Relaxed structures from a DFT study of C on O's site in Ga2O3 (C2/m); threefold (two tetrahedral Ga neighbors) O site, neutral, C relaxed off the site

They can include metastable forms, forms that only their symmetry keeps from distorting, and reference structures, such as a clean host or a free molecule. Many lattices were held, and may come from another functional.

A supercell with the defect (1 C, 36 Ga and 53 O atoms), relaxed in r2SCAN:
90
Lattice="0 9.1397 0 7.5287 4.5699 -5.651 -10.8849 0 -5.6579" pbc="T T T"
O -3.625 9.141 -9.955
O -3.633 6.093 -9.936
O -3.633 12.188 -9.936
Ga -2.647 4.571 -9.632
Ga -2.647 7.62 -9.642
Ga -2.647 10.662 -9.642
O -5.906 4.571 -9.101
O -5.869 7.638 -9.078
O 0.174 9.142 -9.107
O -5.868 10.644 -9.078
O 0.213 6.098 -9.048
O 0.211 12.185 -9.049
O -2.218 4.571 -7.85
O -2.225 7.63 -7.858
O -2.225 10.651 -7.858
Ga -5.459 4.571 -7.319
Ga 0.723 6.078 -7.252
Ga -5.453 7.626 -7.297
Ga 0.672 9.142 -7.33
Ga -5.453 10.656 -7.297
Ga 0.724 12.206 -7.254
O 1.699 7.653 -7.052
O 1.698 10.631 -7.052
O -4.473 3.048 -7.017
O -4.473 6.095 -7.017
O -4.472 9.141 -6.945
Ga -8.684 1.522 -6.713
Ga -2.572 3.034 -6.712
Ga -8.667 4.57 -6.702
Ga 3.617 4.571 -6.706
Ga -2.573 6.107 -6.711
Ga -8.684 7.62 -6.714
Ga 3.614 7.63 -6.695
Ga -2.557 9.14 -6.682
Ga 3.613 10.653 -6.695
C 1.654 4.573 -6.461
O -6.806 1.526 -6.002
O -0.728 3.004 -6.008
O -6.803 4.571 -6.02
O 5.48 4.572 -6.005
O -0.729 6.138 -6.008
O -6.806 7.617 -6.002
O 5.533 7.643 -6.011
O -0.668 9.141 -6.015
O 5.533 10.641 -6.012
O -8.848 3.038 -5.316
O -2.76 4.571 -5.292
O -8.849 6.103 -5.317
O -2.738 7.629 -5.273
O -8.847 9.141 -5.296
O 3.454 9.141 -5.292
O -2.739 10.654 -5.275
O 3.528 6.223 -5.244
O 3.528 12.058 -5.243
O 1.292 4.57 -4.876
Ga -0.897 4.571 -4.691
Ga -6.973 3.037 -4.586
Ga -6.973 6.106 -4.586
Ga 5.354 6.112 -4.586
Ga -0.83 7.619 -4.618
Ga -6.989 9.142 -4.562
Ga 5.346 9.142 -4.609
Ga -0.83 10.663 -4.619
Ga 5.354 12.17 -4.586
O -5.067 3.046 -4.271
O -5.068 6.097 -4.271
O 1.096 7.621 -4.308
O 1.095 10.66 -4.307
O -5.09 9.142 -4.139
Ga -4.063 1.529 -3.966
Ga 2.148 2.999 -4.044
Ga -4.084 4.572 -3.971
Ga 2.148 6.143 -4.044
Ga -4.065 7.614 -3.965
Ga 2.099 9.141 -4.006
O -1.052 3.09 -3.47
O -1.051 6.053 -3.47
O -1.161 9.141 -3.451
O 2.517 3.069 -2.257
O 2.518 6.073 -2.257
O -3.523 1.547 -2.211
O -3.534 4.572 -2.219
O -3.525 7.596 -2.211
O 2.562 9.141 -2.22
Ga -0.68 3.054 -1.668
Ga -0.679 6.088 -1.669
Ga -0.716 9.141 -1.668
O 0.297 1.517 -1.387
O 0.336 4.571 -1.432
O 0.297 7.626 -1.387

A supercell with the defect (1 C, 64 Ga and 95 O atoms), relaxed in r2SCAN:
160
Lattice="0 -12.1863 0 10.8849 0 5.6579 -2.7817 -6.0931 11.3065" pbc="T T T"
O -0.276 -10.66 1.372
O -0.274 -7.606 1.367
O -0.274 -4.58 1.367
O -0.276 -1.525 1.372
Ga 0.709 -12.186 1.676
Ga 0.708 -9.13 1.666
Ga 0.725 -6.093 1.673
Ga 0.708 -3.055 1.666
O 3.567 -7.609 2.203
O 3.567 -4.576 2.203
O 3.605 -10.662 2.265
O 3.606 -1.524 2.265
O 1.146 -9.125 3.448
O 1.145 -3.061 3.448
O 1.142 -12.186 3.456
O 1.173 -6.093 3.455
Ga 4.035 -7.608 3.984
Ga 4.036 -4.578 3.984
Ga 4.09 -10.677 4.063
Ga 4.09 -1.509 4.064
O 5.056 -9.096 4.266
O 5.043 -6.093 4.269
O 5.057 -3.09 4.266
Ga 0.791 -13.725 4.594
Ga 6.971 -12.184 4.6
Ga 0.791 -10.647 4.594
Ga 6.97 -9.122 4.607
Ga 0.808 -7.61 4.619
Ga 6.959 -6.092 4.606
Ga 0.808 -4.576 4.619
Ga 6.971 -3.062 4.607
C 5.011 -12.186 4.856
O 2.632 -13.753 5.304
O 8.838 -12.185 5.298
O 2.632 -10.619 5.303
O 8.883 -9.105 5.294
O 2.697 -7.61 5.3
O 8.864 -6.092 5.293
O 2.697 -4.576 5.3
O 8.884 -3.08 5.294
O 0.599 -12.186 6.011
O 0.625 -9.124 6.029
O 6.801 -7.593 6.01
O 0.641 -6.093 6.027
O 6.801 -4.593 6.01
O 0.625 -3.063 6.029
O 6.883 -10.528 6.062
O 6.883 -1.657 6.062
O 4.648 -12.187 6.437
Ga 2.46 -12.187 6.617
Ga 8.71 -10.642 6.713
Ga 2.527 -9.137 6.691
Ga 8.699 -7.608 6.693
Ga 2.531 -6.094 6.707
Ga 8.699 -4.578 6.692
Ga 2.527 -3.05 6.691
Ga 8.71 -1.543 6.713
O -1.704 -13.716 7.03
O -1.704 -10.655 7.03
O 4.45 -9.133 7.003
O -1.707 -7.61 7.041
O 4.443 -6.093 7.032
O -1.707 -4.576 7.041
O 4.45 -3.054 7.003
Ga -0.71 -15.241 7.331
Ga 5.503 -13.762 7.259
Ga -0.726 -12.186 7.328
Ga 5.503 -10.612 7.26
Ga -0.71 -9.131 7.331
Ga 5.452 -7.609 7.302
Ga -0.7 -6.093 7.333
Ga 5.452 -4.578 7.302
O 2.291 -13.669 7.84
O 2.292 -10.705 7.84
O 8.337 -12.186 7.857
O 8.364 -9.115 7.876
O 2.188 -7.622 7.87
O 8.336 -6.093 7.861
O 2.188 -4.565 7.87
O 8.365 -3.071 7.876
O 5.854 -13.682 9.048
O 5.854 -10.692 9.048
O -0.202 -15.234 9.1
O -0.195 -12.185 9.087
O -0.201 -9.137 9.1
O 5.905 -7.619 9.087
O -0.209 -6.092 9.108
O 5.905 -4.568 9.087
Ga 2.658 -13.708 9.642
Ga 8.79 -12.187 9.635
Ga 2.658 -10.665 9.642
Ga 8.785 -6.093 9.639
Ga 8.798 -9.126 9.651
Ga 2.643 -7.615 9.651
Ga 2.642 -4.571 9.651
Ga 8.799 -3.061 9.651
O 3.644 -15.235 9.924
O 9.773 -13.713 9.942
O 3.66 -12.186 9.897
O 9.773 -10.66 9.942
O 3.644 -9.137 9.924
O 9.784 -7.605 9.96
O 3.637 -6.093 9.961
O 9.784 -4.582 9.959
Ga 5.549 -15.233 10.243
Ga 5.549 -9.14 10.243
Ga -0.568 -16.756 10.273
Ga -0.562 -13.707 10.26
Ga 5.555 -12.187 10.26
Ga -0.562 -10.663 10.26
Ga -0.568 -7.615 10.273
Ga 5.554 -6.094 10.253
O 7.434 -15.226 10.932
O 1.324 -13.71 10.946
O 7.44 -12.186 10.931
O 1.324 -10.662 10.946
O 7.434 -9.147 10.932
O 7.44 -6.093 10.945
O 1.321 -16.761 10.978
O 1.321 -7.61 10.978
O 5.388 -13.709 11.643
O 5.388 -10.663 11.643
O -0.73 -15.238 11.669
O -0.732 -12.186 11.653
O -0.73 -9.133 11.669
O 5.386 -7.616 11.656
O -0.731 -6.093 11.683
O 5.386 -4.57 11.656
Ga 7.275 -13.713 12.346
Ga 1.156 -12.186 12.347
Ga 7.275 -10.66 12.346
Ga 1.154 -15.244 12.385
Ga 1.155 -9.128 12.385
Ga 7.271 -7.613 12.353
Ga 1.146 -6.093 12.404
Ga 7.27 -4.574 12.353
O 3.07 -15.229 12.679
O 3.069 -12.186 12.667
O 3.07 -9.142 12.679
O 3.056 -6.093 12.79
Ga 4.069 -16.747 12.988
Ga 4.062 -13.708 12.976
Ga 4.062 -10.664 12.976
Ga 4.07 -7.624 12.988
O 6.927 -15.232 13.507
O 6.929 -12.186 13.504
O 6.926 -9.14 13.507
O 6.913 -6.093 13.515
O 4.551 -13.697 14.745
O 4.551 -10.673 14.745
O 4.565 -16.734 14.754
O 4.565 -7.636 14.755
Ga 7.415 -15.228 15.283
Ga 7.408 -12.185 15.285
Ga 7.415 -9.143 15.283
Ga 7.394 -6.092 15.293
O 8.405 -16.759 15.578
O 8.42 -13.705 15.561
O 8.42 -10.666 15.561
O 8.405 -7.612 15.578

A supercell with the defect (1 C, 36 Ga and 53 O atoms), relaxed in HSE06:
90
Lattice="0 9.1259 0 7.529 4.563 -5.6313 -10.8985 0 -5.6559" pbc="T T T"
O -3.643 6.083 -9.929
O -3.632 9.126 -9.947
O -3.642 12.169 -9.929
Ga -2.666 4.563 -9.624
Ga -2.665 7.607 -9.634
Ga -2.665 10.645 -9.634
O -5.896 4.563 -9.089
O -5.858 7.626 -9.065
O 0.191 9.127 -9.088
O -5.857 10.626 -9.065
O 0.234 6.084 -9.024
O 0.232 12.169 -9.025
O -2.248 7.617 -7.855
O -2.248 10.635 -7.855
O -2.244 4.563 -7.846
Ga -5.459 4.563 -7.31
Ga -5.454 7.613 -7.288
Ga 0.676 9.127 -7.314
Ga -5.453 10.639 -7.287
Ga 0.731 6.066 -7.23
Ga 0.731 12.189 -7.232
O -4.481 3.042 -7.008
O -4.481 6.085 -7.008
O 1.692 7.641 -7.033
O 1.692 10.614 -7.032
O -4.479 9.126 -6.942
Ga -8.694 1.519 -6.715
Ga -2.578 3.028 -6.71
Ga -8.674 4.563 -6.706
Ga 3.612 4.564 -6.701
Ga -2.578 6.098 -6.71
Ga -8.694 7.608 -6.714
Ga 3.611 7.618 -6.684
Ga -2.563 9.126 -6.68
Ga 3.611 10.636 -6.684
C 1.654 4.564 -6.419
O -6.816 1.523 -6.01
O -0.736 3.004 -6.005
O -6.814 4.564 -6.031
O 5.475 4.564 -6.006
O -0.737 6.123 -6.004
O -6.816 7.605 -6.01
O 5.535 7.632 -6.009
O -0.674 9.126 -6.017
O 5.535 10.622 -6.01
O -8.853 3.03 -5.307
O -2.768 4.563 -5.279
O -8.854 6.095 -5.308
O -2.74 7.616 -5.262
O -8.852 9.126 -5.285
O 3.456 9.126 -5.272
O -2.74 10.637 -5.263
O 3.533 6.221 -5.223
O 3.533 12.029 -5.222
O 1.308 4.562 -4.876
Ga -0.917 4.563 -4.682
Ga -6.979 3.03 -4.582
Ga -6.98 6.098 -4.583
Ga 5.356 6.103 -4.574
Ga -0.832 7.605 -4.612
Ga -6.993 9.127 -4.558
Ga 5.349 9.126 -4.597
Ga -0.831 10.648 -4.613
Ga 5.356 12.149 -4.574
O -5.072 3.039 -4.277
O -5.073 6.088 -4.277
O 1.097 7.608 -4.306
O 1.097 10.643 -4.305
O -5.088 9.127 -4.16
Ga -4.075 1.527 -3.974
Ga 2.147 2.987 -4.043
Ga -4.101 4.564 -3.974
Ga 2.148 6.138 -4.043
Ga -4.076 7.602 -3.973
Ga 2.091 9.126 -4.005
O -1.035 3.086 -3.464
O -1.034 6.041 -3.464
O -1.143 9.126 -3.447
O 2.501 3.063 -2.26
O 2.502 6.064 -2.26
O -3.55 1.545 -2.222
O -3.561 4.564 -2.227
O -3.553 7.583 -2.221
O 2.545 9.126 -2.222
Ga -0.668 3.05 -1.666
Ga -0.667 6.077 -1.666
Ga -0.708 9.126 -1.667
O 0.298 1.513 -1.384
O 0.339 4.563 -1.422
O 0.298 7.614 -1.384

A supercell with the defect (1 C, 36 Ga and 53 O atoms), relaxed in PBEsol:
90
Lattice="0 9.148 0 7.5225 4.574 -5.6366 -10.8866 0 -5.6577" pbc="T T T"
O -3.629 9.148 -9.951
O -3.639 6.097 -9.931
O -3.638 12.199 -9.931
Ga -2.657 4.574 -9.624
Ga -2.657 7.626 -9.635
Ga -2.657 10.67 -9.635
O -5.918 4.575 -9.097
O -5.879 7.644 -9.073
O 0.163 9.15 -9.096
O -5.876 10.653 -9.072
O 0.206 6.101 -9.034
O 0.203 12.197 -9.036
O -2.222 7.635 -7.855
O -2.222 10.659 -7.856
O -2.215 4.574 -7.848
Ga -5.458 4.574 -7.319
Ga -5.452 7.632 -7.295
Ga 0.675 9.15 -7.323
Ga -5.451 10.665 -7.294
Ga 0.734 6.077 -7.244
Ga 0.735 12.224 -7.247
O -4.475 3.05 -7.017
O -4.475 6.1 -7.017
O 1.697 7.659 -7.05
O 1.696 10.642 -7.049
O -4.476 9.148 -6.938
Ga -8.685 1.521 -6.717
Ga -2.572 3.036 -6.714
Ga -8.665 4.574 -6.704
Ga 3.606 4.574 -6.708
Ga -2.573 6.112 -6.714
Ga -8.685 7.627 -6.717
Ga 3.611 7.636 -6.692
Ga -2.558 9.148 -6.684
Ga 3.611 10.661 -6.693
C 1.652 4.576 -6.426
O -6.806 1.526 -6.002
O -0.728 3.007 -6.006
O -6.802 4.574 -6.02
O 5.472 4.574 -5.999
O -0.729 6.141 -6.005
O -6.806 7.624 -6.001
O 5.531 7.649 -6.002
O -0.668 9.148 -6.013
O 5.532 10.649 -6.003
O -8.848 3.039 -5.319
O -2.765 4.575 -5.294
O -8.849 6.109 -5.32
O -2.74 7.634 -5.275
O -8.847 9.149 -5.299
O 3.451 9.149 -5.287
O -2.74 10.663 -5.277
O 3.525 6.232 -5.24
O 3.526 12.063 -5.239
O 1.302 4.572 -4.891
Ga -0.907 4.575 -4.687
Ga -6.973 3.038 -4.582
Ga -6.973 6.112 -4.583
Ga 5.35 6.117 -4.579
Ga -0.831 7.623 -4.615
Ga -6.988 9.15 -4.56
Ga 5.341 9.149 -4.598
Ga -0.831 10.673 -4.616
Ga 5.35 12.181 -4.578
O -5.066 3.047 -4.275
O -5.066 6.103 -4.274
O 1.096 7.626 -4.306
O 1.095 10.667 -4.305
O -5.089 9.15 -4.129
Ga -4.064 1.53 -3.968
Ga 2.15 2.994 -4.038
Ga -4.089 4.575 -3.973
Ga 2.151 6.152 -4.038
Ga -4.066 7.62 -3.968
Ga 2.095 9.147 -4.003
O -1.054 3.092 -3.47
O -1.053 6.057 -3.47
O -1.168 9.149 -3.454
O 2.524 3.07 -2.255
O 2.525 6.078 -2.255
O -3.509 1.549 -2.218
O -3.524 4.574 -2.226
O -3.512 7.6 -2.218
O 2.569 9.147 -2.221
Ga -0.674 3.056 -1.671
Ga -0.673 6.092 -1.671
Ga -0.716 9.148 -1.673
O 0.297 1.516 -1.391
O 0.341 4.574 -1.441
O 0.297 7.633 -1.392
